Computed properties of Sn2ScTaO6 (Amm2)

Sn2ScTaO6 was modelled from Ba2BiTaO6 (Amm2; itself made from BaTiO3 by substitution) by replacing Bi by Sc, then replacing Ba by Sn.

How was it computed?
The geometry is from PBE (VASP, 520 eV cutoff) under symmetry constraints. Values from the machine-learned potential MACE-MPA-0 follow a separate relaxation.

Computing times, on virtual CPUs of a shared server
Method | k-points | One run
PBE (VASP) | 3×7×7 | 3.4 min on 1 CPU
MACE-MPA-0 | n/a | under 1 s on 1 CPU
One run is the wall time to compute the 10-atom cell from scratch, at fixed geometry with those k-points, plus any analysis of its bands, orbitals and charges, which differs between methods.

Where are the atoms?
The crystal is orthorhombic (Amm2). Its primitive cell in extended XYZ format, in Å:
10
Lattice="0 0 8.0754 2.9444 2.997 0 -2.9444 2.997 0" pbc="T T T"
O 1.639 4.259 0
O -1.639 4.259 0
O 0 2.681 5.972
O 1.458 4.324 4.038
O -1.458 4.324 4.038
O 0 2.681 2.103
Sn 0 0.493 6.309
Sn 0 0.493 1.766
Ta 0 3.143 4.038
Sc 0 3.073 0

Sc has 6 O at 2.02 to 2.23 Å; Ta has 6 O at 1.88 to 2.35 Å; Sn has 3 O at 2.21 to 2.33 Å.

What does the calculation predict?
Property | Method and value
Band gap (eV) | PBE gives 2.34
Formation energy (eV/atom) | PBE gives −2.339, MACE-MPA-0 gives −2.480
Volume per atom (Å³) | PBE gives 14.25, MACE-MPA-0 gives 14.50
Bulk modulus (GPa) | MACE-MPA-0 gives 91
Harmonic-mean electron mass (m_e) | PBE gives 0.395
Harmonic-mean hole mass (m_e) | PBE gives 0.60

In PBE the gap is indirect; the valence edge is mainly O p and Sn s; the conduction edge is mainly Sn p.

What is known of its stability?
At 0 K, MACE-MPA-0 finds no imaginary vibration in a supercell of 40 atoms.